Zr2TiS3H3I3 (Cm)

This crystal was built from ZrSHBr (R3m) by replacing 33.3% of the Zr by Ti in an ordered pattern, then replacing Br by I.

Structure relaxed by r2SCAN+D3(BJ) in our DFT code. Relaxed separately: the hybrid HSE06+D3(BJ) (our DFT code) and rVV10 (our DFT code).

Computing times, on virtual CPUs of a shared AMD EPYC server
Method | k-points | One run
r2SCAN+D3(BJ) (our DFT code) | 5×5×4 | 1.7 min on 1 CPU
r2SCAN+D3(BJ) (VASP) | 5×5×4 | not given
rVV10 (our DFT code) | 5×5×4 | 52 s on 1 CPU
r2SCAN+D3(BJ)-ATM (our DFT code) | 5×5×4 | 47 s on 1 CPU
DD-r2SCANH (our DFT code) | 3×3×2 | 84 s on 1 CPU
HSE06+D3(BJ) (our DFT code) | 3×3×3 | 1.7 min on 1 CPU
RPA@r2SCAN (VASP) | n/a | not given
One run is the wall time to compute the 12-atom cell from scratch, at fixed geometry with those k-points, plus any analysis of its bands, orbitals and charges, which differs between methods. One run of DD-r2SCANH (our DFT code) leaves out the run for its permittivity. Semilocal runs correct the energies, forces and stresses of HSE06+D3(BJ) (our DFT code) for a coarse k-mesh, and a single run's time leaves them out. The RPA's time for a cell covers about twenty starts of its program, on the primitive cell and several k-meshes, which count as one run.

Spin-orbit coupling is left out of the properties listed below, though the crystal holds I. The formation energy's elemental references include the I2 molecule and the S8 molecule. HSE06+D3(BJ) (our DFT code): In tests on layered crystals, this functional made a layer's own lattice about 1% too small, and put the layers about 3% too close. The HSE06+D3(BJ) k-mesh is coarse, which can put its gap about 0.05 eV off.

{"space_group": "Cm (No. 8)", "abc_angstrom": [6.203, 10.744, 7.113], "angles": [90, 106.85, 90], "sites": [["H", "4b", 0.1559, 0.1605, 0.9865], ["H", "2a", 0.6748, 0, 0.9866], ["S", "2a", 0.398, 0, 0.2309], ["S", "4b", 0.416, 0.3392, 0.2307], ["I", "4b", 0.2351, 0.3353, 0.6987], ["I", "2a", 0.2294, 0, 0.6995], ["Ti", "2a", 0.003, 0, 0.0087], ["Zr", "4b", 0.0037, 0.3333, 0.0112]]}

At 0 K, r2SCAN+D3(BJ) finds no imaginary vibration at the zone centre. The RPA's numerical error is about 5 meV per atom in a crystal with a clear gap and 15 in one without, or at times three times that, so it doesn't resolve smaller differences. In RPA@r2SCAN (VASP), at the r2SCAN+D3(BJ) geometry, this crystal's formation energy from the elements is −1.108 eV/atom.

Band gap (eV): r2SCAN+D3(BJ) gives 1.37, HSE06+D3(BJ) gives 1.85, rVV10 gives 1.10
Formation energy (eV/atom): r2SCAN+D3(BJ) gives −1.204, HSE06+D3(BJ) gives −1.270, rVV10 gives −1.106
Volume per atom (Å³): r2SCAN+D3(BJ) gives 18.90, HSE06+D3(BJ) gives 17.63, rVV10 gives 19.44
Bulk modulus (GPa): HSE06+D3(BJ) gives 56, rVV10 gives 46

In r2SCAN+D3(BJ) the gap is indirect; the valence edge is mainly S p and H s; the conduction edge is mainly Ti d.